Relaxed structures: Y3In3ZrTe8

One point defect at a time was put into Y3In3ZrTe8: In-on-Y antisite; Te-on-Y antisite; Zr-on-In antisite. The perfect cell has 30 atoms. Its lattice was held, and the atoms relaxed.

A neutral In-on-Y antisite in Y3In3ZrTe8 (R-3m), 30-atom cell, relaxed in r2SCAN:
{"group": "C2/m", "cell": {"a": 15.005, "b": 8.663, "c": 16.873, "beta": 107.24}, "sites": [["In", "2d", 0, 0.5, 0.5], ["In", "4i", 0.2483, 0, 0.744], ["In", "8j", 0.0007, 0.2503, 0.2521], ["Te", "4i", 0.1234, 0.5, 0.8921], ["Te", "4i", 0.1243, 0, 0.3915], ["Te", "4i", 0.1298, 0, 0.8891], ["Te", "4i", 0.1314, 0.5, 0.3872], ["Te", "8j", 0.1131, 0.2411, 0.6056], ["Te", "8j", 0.116, 0.2614, 0.1082], ["Y", "2a", 0, 0, 0], ["Y", "4e", 0.25, 0.25, 0], ["Y", "4f", 0.25, 0.25, 0.5], ["Zr", "2b", 0, 0.5, 0], ["Zr", "2c", 0, 0, 0.5]]}

A neutral In-on-Y antisite in Y3In3ZrTe8 (R-3m), 30-atom cell, relaxed in PBEsol:
{"group": "C2/m", "cell": {"a": 14.654, "b": 8.461, "c": 16.59, "beta": 107.12}, "sites": [["In", "2a", 0, 0, 0], ["In", "4i", 0.2487, 0.5, 0.2457], ["In", "8j", 0.0008, 0.2499, 0.7517], ["Te", "4i", 0.1226, 0, 0.3891], ["Te", "4i", 0.1236, 0.5, 0.8887], ["Te", "4i", 0.1288, 0.5, 0.386], ["Te", "4i", 0.1306, 0, 0.8844], ["Te", "8j", 0.1142, 0.2595, 0.1086], ["Te", "8j", 0.1171, 0.2388, 0.6111], ["Y", "2d", 0, 0.5, 0.5], ["Y", "4e", 0.25, 0.25, 0], ["Y", "4f", 0.25, 0.25, 0.5], ["Zr", "2b", 0, 0.5, 0], ["Zr", "2c", 0, 0, 0.5]]}

A neutral Te-on-Y antisite in Y3In3ZrTe8 (R-3m), 30-atom cell, relaxed in r2SCAN:
30
Lattice="4.3316 7.5025 0 8.6632 0 0 0 -5.0017 -16.1142" pbc="T T T"
In 2.168 -1.32 -16.067
In 6.464 -1.32 -16.067
In 4.316 -4.683 -15.942
Te 6.815 1.248 -14.064
Te 10.48 1.248 -14.064
Te 4.316 -2.531 -13.887
Te 8.648 -2.437 -13.863
Te 4.316 1.166 -12.416
Zr 8.648 -0.108 -12.062
Y 6.401 3.67 -12.087
Y 10.894 3.67 -12.087
Te 2.138 -1.127 -10.481
Te 6.494 -1.127 -10.481
Te 8.648 2.354 -10.399
Te 4.316 2.827 -9.801
In 8.648 -2.004 -8.601
In 6.516 1.217 -8.004
In 10.779 1.217 -8.004
Te 8.648 -0.145 -5.68
Te 4.316 -0.015 -5.72
Te 6.42 3.534 -5.647
Te 10.875 3.534 -5.647
Zr 4.316 2.374 -3.987
Y 6.5 6.097 -3.961
Y 10.795 6.097 -3.961
Y 8.648 2.362 -3.882
Te 2.301 1.134 -2.152
Te 6.331 1.134 -2.152
Te 4.316 4.762 -2.229
Te 8.648 4.884 -2.142

A neutral Te-on-Y antisite in Y3In3ZrTe8 (R-3m), 30-atom cell, relaxed in PBEsol:
30
Lattice="4.2303 7.3271 0 8.4606 0 0 0 -4.8847 -15.8544" pbc="T T T"
In 2.12 -1.311 -15.801
In 6.31 -1.311 -15.801
In 4.215 -4.572 -15.734
Te 6.667 1.172 -13.822
Te 10.223 1.172 -13.822
Te 8.445 -2.443 -13.671
Te 4.215 -2.443 -13.616
Te 4.215 1.022 -12.166
Y 6.255 3.544 -11.86
Y 10.636 3.544 -11.86
Zr 8.445 -0.163 -11.844
Te 2.135 -1.128 -10.263
Te 6.295 -1.128 -10.263
Te 8.445 2.244 -10.155
Te 4.215 2.732 -9.617
In 8.445 -1.975 -8.328
In 6.36 1.159 -7.89
In 10.531 1.159 -7.89
Te 8.445 -0.088 -5.651
Te 4.215 0.017 -5.692
Te 6.256 3.52 -5.667
Te 10.635 3.52 -5.667
Zr 4.215 2.371 -3.962
Y 8.445 2.385 -3.878
Y 6.347 5.992 -3.913
Y 10.544 5.992 -3.913
Te 4.215 4.686 -2.163
Te 2.226 1.166 -2.143
Te 6.204 1.166 -2.143
Te 8.445 4.826 -2.063

A neutral Zr-on-In antisite in Y3In3ZrTe8 (R-3m), 30-atom cell, spin-polarized, relaxed in r2SCAN:
{"group": "C2/m", "cell": {"a": 15.005, "b": 8.663, "c": 16.873, "beta": 107.24}, "sites": [["In", "2b", 0, 0.5, 0], ["In", "4e", 0.25, 0.25, 0], ["In", "4f", 0.25, 0.25, 0.5], ["Te", "4i", 0.1182, 0.5, 0.8524], ["Te", "4i", 0.1198, 0, 0.3738], ["Te", "4i", 0.1211, 0, 0.8502], ["Te", "4i", 0.1305, 0.5, 0.3644], ["Te", "8j", 0.1199, 0.2366, 0.6249], ["Te", "8j", 0.1443, 0.2581, 0.1545], ["Y", "4i", 0.241, 0.5, 0.7347], ["Y", "8j", 0.0051, 0.2499, 0.256], ["Zr", "2c", 0, 0, 0.5], ["Zr", "4i", 0.2412, 0, 0.7379]]}

A neutral Zr-on-In antisite in Y3In3ZrTe8 (R-3m), 30-atom cell, spin-polarized, relaxed in PBEsol (doubtful):
{"group": "C2/m", "cell": {"a": 14.654, "b": 8.461, "c": 16.59, "beta": 107.12}, "sites": [["In", "2b", 0, 0.5, 0], ["In", "4e", 0.25, 0.25, 0], ["In", "4f", 0.25, 0.25, 0.5], ["Te", "4i", 0.1197, 0.5, 0.8547], ["Te", "4i", 0.1205, 0, 0.3798], ["Te", "4i", 0.1216, 0, 0.8503], ["Te", "4i", 0.1313, 0.5, 0.3696], ["Te", "8j", 0.1176, 0.2403, 0.6186], ["Te", "8j", 0.1446, 0.2601, 0.1535], ["Y", "4i", 0.241, 0.5, 0.7331], ["Y", "8j", 0.0053, 0.251, 0.2573], ["Zr", "2c", 0, 0, 0.5], ["Zr", "4i", 0.2392, 0, 0.7345]]}
